Relaxed structures: TiIrSi

In TiIrSi, one Ti atom in 8 was replaced by Sc or W. All runs used one cell of 24 atoms, in which the atoms and the lattice relaxed.

Sc substituting for Ti in TiIrSi (Pnma), 1 in 8, relaxed in r2SCAN:
24
Lattice="-6.2819 3.8746 -0.0052 6.2819 3.8746 0.0052 -0.006 -3.8746 -7.2136" pbc="T T T"
Ir -2.183 0.969 -6.745
Ir 4.122 0.969 -6.736
Si 1.699 0.969 -6.371
Si -4.576 0.969 -6.292
Ti -0.134 -0.977 -5.934
Ti -0.134 2.914 -5.934
Ti 2.994 2.851 -4.938
Ti -3.288 2.961 -4.943
Si -1.379 0.969 -4.533
Si 4.87 0.969 -4.489
Ir 0.993 0.969 -4.068
Ir 0.99 4.843 -4.023
Ir -1.003 -0.968 -3.184
Ir -1.003 2.905 -3.184
Si -4.907 2.929 -2.712
Si 1.375 2.883 -2.707
Sc -3.014 0.969 -2.278
Ti 3.29 0.969 -2.289
Ti 0.147 0.969 -1.262
Ti 0.119 4.843 -1.286
Si -1.691 2.923 -0.874
Si 4.591 2.889 -0.869
Ir -4.117 2.939 -0.458
Ir 2.165 2.873 -0.453

Sc substituting for Ti in TiIrSi (Pnma), 1 in 8, relaxed in PBEsol:
24
Lattice="-6.2297 3.8641 -0.0052 6.2297 3.8641 0.0052 -0.006 -3.8641 -7.1951" pbc="T T T"
Ir -2.162 0.966 -6.749
Ir 4.094 0.966 -6.733
Si -4.549 0.966 -6.273
Si 1.684 0.966 -6.34
Ti -0.137 -0.968 -5.91
Ti -0.137 2.9 -5.91
Ti -3.261 2.941 -4.921
Ti 2.968 2.855 -4.915
Si -1.395 0.966 -4.524
Si 4.814 0.966 -4.484
Ir 0.972 0.966 -4.055
Ir 0.977 4.83 -4.009
Ir -0.989 -0.966 -3.179
Ir -0.989 2.898 -3.179
Si -4.845 2.923 -2.704
Si 1.385 2.873 -2.698
Sc -2.986 0.966 -2.275
Ti 3.262 0.966 -2.29
Ti 0.15 0.966 -1.27
Ti 0.124 4.83 -1.29
Si -1.669 2.913 -0.88
Si 4.56 2.884 -0.874
Ir -4.086 2.927 -0.442
Ir 2.143 2.869 -0.437

Sc substituting for Ti in TiIrSi (Pnma), 1 in 8, relaxed in HSE06 (doubtful: the cells may differ in a second way, such as a distortion that only some of them made, so their differences needn't come from the stated change):
24
Lattice="-6.2534 3.864 -0.0083 6.2534 3.864 0.0083 -0.0096 -3.864 -7.1988" pbc="T T T"
Ir -2.21 0.966 -6.7
Ir 4.063 0.966 -6.689
Si 1.655 0.966 -6.36
Si -4.611 0.966 -6.316
Ti -0.132 -0.957 -5.951
Ti -0.132 2.889 -5.951
Ti -3.275 2.92 -4.992
Ti 2.979 2.876 -4.984
Si -1.338 0.966 -4.521
Si 4.889 0.966 -4.505
Ir 1.026 0.966 -4.016
Ir 1.005 4.83 -4.011
Ir -1.021 -0.975 -3.203
Ir -1.021 2.907 -3.203
Si -4.918 2.905 -2.691
Si 1.336 2.891 -2.683
Sc -2.995 0.966 -2.255
Ti 3.275 0.966 -2.212
Ti 0.133 0.966 -1.243
Ti 0.115 4.83 -1.244
Si -1.653 2.908 -0.856
Si 4.6 2.888 -0.848
Ir -4.07 2.932 -0.481
Ir 2.183 2.864 -0.473

W substituting for Ti in TiIrSi (Pnma), 1 in 8, relaxed in r2SCAN:
24
Lattice="-6.257 3.8353 0.0042 6.257 3.8353 -0.0042 0.0049 -3.8353 -7.1996" pbc="T T T"
Ir 4.085 0.959 -6.774
Ir -2.134 0.959 -6.733
Si -4.562 0.959 -6.357
Si 1.717 0.959 -6.259
Ti -0.146 -0.946 -5.906
Ti -0.146 2.863 -5.906
Ti -3.274 2.789 -4.863
Ti 2.983 2.964 -4.867
Si 4.797 0.959 -4.516
Si -1.415 0.959 -4.436
Ir 0.912 4.794 -4.138
Ir 1.024 0.959 -3.992
Ir -0.947 -0.979 -3.146
Ir -0.947 2.897 -3.146
Si -4.809 2.825 -2.705
Si 1.448 2.928 -2.709
W -3.011 0.959 -2.387
Ti 3.281 0.959 -2.274
Ti 0.117 0.959 -1.328
Ti 0.191 4.794 -1.292
Si -1.708 2.867 -0.898
Si 4.549 2.886 -0.903
Ir -4.101 2.862 -0.429
Ir 2.156 2.891 -0.433

W substituting for Ti in TiIrSi (Pnma), 1 in 8, relaxed in PBEsol:
24
Lattice="-6.2115 3.8271 0.0044 6.2115 3.8271 -0.0044 0.0052 -3.8271 -7.178" pbc="T T T"
Ir 4.058 0.957 -6.762
Ir -2.121 0.957 -6.726
Si -4.537 0.957 -6.329
Si 1.688 0.957 -6.242
Ti -0.144 -0.954 -5.883
Ti -0.144 2.868 -5.883
Ti -3.254 2.798 -4.855
Ti 2.958 2.943 -4.86
Si 4.747 0.957 -4.497
Si -1.413 0.957 -4.442
Ir 0.911 4.784 -4.104
Ir 1.01 0.957 -3.978
Ir -0.941 -0.972 -3.145
Ir -0.941 2.886 -3.145
Si -4.766 2.826 -2.692
Si 1.446 2.915 -2.697
W -2.977 0.957 -2.366
Ti 3.253 0.957 -2.273
Ti 0.12 0.957 -1.318
Ti 0.184 4.784 -1.293
Si -1.682 2.866 -0.897
Si 4.53 2.874 -0.902
Ir -4.069 2.853 -0.422
Ir 2.143 2.887 -0.426

W substituting for Ti in TiIrSi (Pnma), 1 in 8, relaxed in HSE06 (doubtful: the cells may differ in a second way, such as a distortion that only some of them made, so their differences needn't come from the stated change):
24
Lattice="-6.2316 3.8177 0.0051 6.2316 3.8177 -0.0051 0.0059 -3.8177 -7.1947" pbc="T T T"
Ir 4.056 0.954 -6.793
Ir -2.13 0.954 -6.693
Si -4.518 0.954 -6.334
Si 1.721 0.954 -6.246
Ti -0.145 -0.832 -5.918
Ti -0.145 2.741 -5.918
Ti 2.965 2.963 -4.852
Ti -3.267 2.763 -4.847
Si 4.815 0.954 -4.593
Si -1.429 0.954 -4.375
Ir 0.896 4.772 -4.183
Ir 1.032 0.954 -3.956
Ir -0.957 -1.002 -3.149
Ir -0.957 2.911 -3.149
Si -4.797 2.782 -2.701
Si 1.434 2.944 -2.706
W -3.014 0.954 -2.394
Ti 3.291 0.954 -2.274
Ti 0.122 0.954 -1.377
Ti 0.209 4.772 -1.256
Si -1.689 2.857 -0.887
Si 4.543 2.87 -0.892
Ir -4.099 2.87 -0.42
Ir 2.132 2.857 -0.425
